Relaxed structures: Ba2ScNbO6

In Ba2ScNbO6, every Ba atom was replaced by Ca or Pb. Each began in the structure of Ba2ScNbO6, and the atoms and the lattice relaxed within its symmetry.

Ba2ScNbO6 (P4/mmm), unstable to distortion according to a learned potential, relaxed in LDA (VASP):
{"group": "P4/mmm", "cell": {"a": 4.072, "c": 8.199}, "sites": [["Ba", "2h", 0.5, 0.5, 0.2713], ["Nb", "1a", 0, 0, 0], ["O", "2e", 0, 0.5, 0.5], ["O", "2f", 0, 0.5, 0], ["O", "2g", 0, 0, 0.2381], ["Sc", "1b", 0, 0, 0.5]]}

Pb2ScNbO6 (P4/mmm), unstable to distortion according to a learned potential, relaxed in LDA (VASP):
{"group": "P4/mmm", "cell": {"a": 4.019, "c": 8.089}, "sites": [["Nb", "1a", 0, 0, 0], ["O", "2e", 0, 0.5, 0.5], ["O", "2f", 0, 0.5, 0], ["O", "2g", 0, 0, 0.2428], ["Pb", "2h", 0.5, 0.5, 0.2815], ["Sc", "1b", 0, 0, 0.5]]}

Pb2ScNbO6 (P4/mmm), held on the lattice of Ba2ScNbO6, relaxed in r2SCAN (VASP):
{"group": "P4/mmm", "cell": {"a": 4.116, "c": 8.305}, "sites": [["Nb", "1a", 0, 0, 0], ["O", "2e", 0, 0.5, 0.5], ["O", "2f", 0, 0.5, 0], ["O", "2g", 0, 0, 0.237], ["Pb", "2h", 0.5, 0.5, 0.2795], ["Sc", "1b", 0, 0, 0.5]]}
